Relaxed structures: RbGaSbH

One point defect at a time was put into RbGaSbH: Ga-on-Sb antisite; Rb interstitial; Ne interstitial. The perfect cell has 36 atoms. Its lattice was held, and the atoms relaxed.

RbGaSbH (P3m1), relaxed in r2SCAN:
{"group": "P3m1", "cell": {"a": 4.395, "c": 6.302}, "sites": [["Ga", "1c", "2/3", "1/3", 0.5832], ["H", "1c", "2/3", "1/3", 0.8412], ["Rb", "1a", 0, 0, 0.9985], ["Sb", "1b", "1/3", "2/3", 0.4415]]}

RbGaSbH (P3m1), relaxed in PBEsol:
{"group": "P3m1", "cell": {"a": 4.366, "c": 6.21}, "sites": [["Ga", "1c", "2/3", "1/3", 0.5834], ["H", "1c", "2/3", "1/3", 0.847], ["Rb", "1a", 0, 0, 0.996], ["Sb", "1b", "1/3", "2/3", 0.4382]]}

A neutral Ga-on-Sb antisite in RbGaSbH (P3m1), 36-atom cell, relaxed in r2SCAN:
{"group": "R3m", "cell": {"a": 13.186, "c": 18.906}, "sites": [["Ga", "3a", 0, 0, 0.7271], ["Ga", "9b", 0.2158, 0.1079, 0.7443], ["Ga", "9b", 0.2204, 0.1102, 0.082], ["Ga", "9b", 0.2205, 0.1102, 0.4181], ["H", "9b", 0.2125, 0.1062, 0.8314], ["H", "9b", 0.2166, 0.1083, 0.5047], ["H", "9b", 0.2168, 0.1084, 0.168], ["Rb", "9b", 0.0994, 0.5497, 0.2213], ["Rb", "9b", 0.1034, 0.5517, 0.5557], ["Rb", "9b", 0.1096, 0.5548, 0.8884], ["Sb", "3a", 0, 0, 0.0321], ["Sb", "3a", 0, 0, 0.3687], ["Sb", "18c", 0.0016, 0.3341, 0.0374]]}

A neutral Ga-on-Sb antisite in RbGaSbH (P3m1), 36-atom cell, relaxed in PBEsol:
{"group": "R3m", "cell": {"a": 13.097, "c": 18.63}, "sites": [["Ga", "3a", 0, 0, 0.727], ["Ga", "9b", 0.2163, 0.1081, 0.7439], ["Ga", "9b", 0.22, 0.11, 0.4185], ["Ga", "9b", 0.2201, 0.11, 0.0819], ["H", "9b", 0.2123, 0.1061, 0.8328], ["H", "9b", 0.2157, 0.1079, 0.507], ["H", "9b", 0.2159, 0.108, 0.1697], ["Rb", "9b", 0.0988, 0.5494, 0.2209], ["Rb", "9b", 0.1029, 0.5514, 0.5545], ["Rb", "9b", 0.1091, 0.5545, 0.8876], ["Sb", "3a", 0, 0, 0.0303], ["Sb", "3a", 0, 0, 0.3675], ["Sb", "18c", 0.002, 0.3341, 0.0364]]}

A neutral Rb interstitial in RbGaSbH (P3m1), 36-atom cell, relaxed in r2SCAN:
{"group": "R3m", "cell": {"a": 13.186, "c": 18.906}, "sites": [["Ga", "9b", 0.2175, 0.1087, 0.4166], ["Ga", "9b", 0.2179, 0.109, 0.744], ["Ga", "9b", 0.2204, 0.1102, 0.0832], ["H", "9b", 0.2067, 0.1033, 0.1689], ["H", "9b", 0.2121, 0.1061, 0.8317], ["H", "9b", 0.2144, 0.1072, 0.5027], ["Rb", "3a", 0, 0, 0.863], ["Rb", "9b", 0.0656, 0.5328, 0.5671], ["Rb", "9b", 0.102, 0.551, 0.2183], ["Rb", "9b", 0.1037, 0.5519, 0.888], ["Sb", "3a", 0, 0, 0.0388], ["Sb", "3a", 0, 0, 0.365], ["Sb", "3a", 0, 0, 0.687], ["Sb", "18c", 0.0001, 0.333, 0.7069]]}

A neutral Rb interstitial in RbGaSbH (P3m1), 36-atom cell, relaxed in PBEsol:
{"group": "R3m", "cell": {"a": 13.097, "c": 18.63}, "sites": [["Ga", "9b", 0.217, 0.1085, 0.4171], ["Ga", "9b", 0.2178, 0.1089, 0.7439], ["Ga", "9b", 0.2208, 0.1104, 0.0831], ["H", "9b", 0.206, 0.103, 0.1707], ["H", "9b", 0.2125, 0.1062, 0.8334], ["H", "9b", 0.2142, 0.1071, 0.505], ["Rb", "3a", 0, 0, 0.8619], ["Rb", "9b", 0.066, 0.533, 0.5668], ["Rb", "9b", 0.1014, 0.5507, 0.2175], ["Rb", "9b", 0.1039, 0.552, 0.8867], ["Sb", "3a", 0, 0, 0.0381], ["Sb", "3a", 0, 0, 0.3638], ["Sb", "3a", 0, 0, 0.6851], ["Sb", "18c", 0.0001, 0.3337, 0.0392]]}

A neutral Ne interstitial in RbGaSbH (P3m1), 36-atom cell, relaxed in r2SCAN:
{"group": "R3m", "cell": {"a": 13.186, "c": 18.906}, "sites": [["Ga", "9b", 0.218, 0.109, 0.7477], ["Ga", "9b", 0.2214, 0.1107, 0.0846], ["Ga", "9b", 0.2219, 0.1109, 0.4167], ["H", "9b", 0.2146, 0.1073, 0.8336], ["H", "9b", 0.2197, 0.1098, 0.1706], ["H", "9b", 0.2208, 0.1104, 0.5026], ["Ne", "3a", 0, 0, 0.8636], ["Rb", "9b", 0.0982, 0.5491, 0.5596], ["Rb", "9b", 0.1058, 0.5529, 0.2187], ["Rb", "9b", 0.1096, 0.5548, 0.889], ["Sb", "3a", 0, 0, 0.0386], ["Sb", "3a", 0, 0, 0.3686], ["Sb", "3a", 0, 0, 0.6929], ["Sb", "18c", 0.0003, 0.3341, 0.3705]]}

A neutral Ne interstitial in RbGaSbH (P3m1), 36-atom cell, relaxed in PBEsol:
{"group": "R3m", "cell": {"a": 13.097, "c": 18.63}, "sites": [["Ga", "9b", 0.218, 0.109, 0.7477], ["Ga", "9b", 0.2211, 0.1106, 0.0847], ["Ga", "9b", 0.2219, 0.1109, 0.4167], ["H", "9b", 0.215, 0.1075, 0.8354], ["H", "9b", 0.2186, 0.1093, 0.1725], ["H", "9b", 0.2207, 0.1103, 0.5045], ["Ne", "3a", 0, 0, 0.8631], ["Rb", "9b", 0.097, 0.5485, 0.5589], ["Rb", "9b", 0.1058, 0.5529, 0.2178], ["Rb", "9b", 0.1095, 0.5547, 0.8883], ["Sb", "3a", 0, 0, 0.0373], ["Sb", "3a", 0, 0, 0.3675], ["Sb", "3a", 0, 0, 0.6916], ["Sb", "18c", 0.0003, 0.3342, 0.3695]]}
